Relaxed structures: Y3AuZn2

One point defect at a time was put into Y3AuZn2: Zn vacancy; Au vacancy. The perfect cell has 24 atoms. Its lattice was held, and the atoms relaxed.

A neutral Zn vacancy in Y3AuZn2 (P4/mmm), 24-atom cell, relaxed in r2SCAN (VASP):
{"group": "I4mm", "cell": {"a": 7.149, "c": 21.347}, "sites": [["Au", "2a", 0, 0, 0.5013], ["Au", "2a", 0, 0, 0.9984], ["Au", "4b", 0, 0.5, 0.4997], ["Y", "8c", 0.2472, 0.2472, 0.2506], ["Y", "8c", 0.248, 0.248, 0.4157], ["Y", "8c", 0.2495, 0.2495, 0.5837], ["Zn", "2a", 0, 0, 0.1685], ["Zn", "2a", 0, 0, 0.6691], ["Zn", "2a", 0, 0, 0.8304], ["Zn", "4b", 0, 0.5, 0.1699], ["Zn", "4b", 0, 0.5, 0.3312]]}

A neutral Zn vacancy in Y3AuZn2 (P4/mmm), 24-atom cell, relaxed in PBEsol (VASP):
{"group": "I4mm", "cell": {"a": 7.068, "c": 21.04}, "sites": [["Au", "2a", 0, 0, 0.502], ["Au", "2a", 0, 0, 0.998], ["Au", "4b", 0, 0.5, 0.4994], ["Y", "8c", 0.247, 0.247, 0.2505], ["Y", "8c", 0.2478, 0.2478, 0.4154], ["Y", "8c", 0.2496, 0.2496, 0.584], ["Zn", "2a", 0, 0, 0.168], ["Zn", "2a", 0, 0, 0.6699], ["Zn", "2a", 0, 0, 0.8301], ["Zn", "4b", 0, 0.5, 0.1702], ["Zn", "4b", 0, 0.5, 0.3312]]}

A neutral Au vacancy in Y3AuZn2 (P4/mmm), 24-atom cell, relaxed in r2SCAN (VASP):
{"group": "I4/mmm", "cell": {"a": 7.149, "c": 21.347}, "sites": [["Au", "2a", 0, 0, 0], ["Au", "4c", 0, 0.5, 0], ["Y", "8f", 0.25, 0.25, 0.25], ["Y", "16m", 0.2488, 0.2488, 0.4174], ["Zn", "4e", 0, 0, 0.1688], ["Zn", "4e", 0, 0, 0.3321], ["Zn", "8g", 0, 0.5, 0.1689]]}

A neutral Au vacancy in Y3AuZn2 (P4/mmm), 24-atom cell, relaxed in PBEsol (VASP):
{"group": "I4/mmm", "cell": {"a": 7.068, "c": 21.04}, "sites": [["Au", "2a", 0, 0, 0], ["Au", "4c", 0, 0.5, 0], ["Y", "8f", 0.25, 0.25, 0.25], ["Y", "16m", 0.2484, 0.2484, 0.417], ["Zn", "4e", 0, 0, 0.1683], ["Zn", "4e", 0, 0, 0.3317], ["Zn", "8g", 0, 0.5, 0.1688]]}
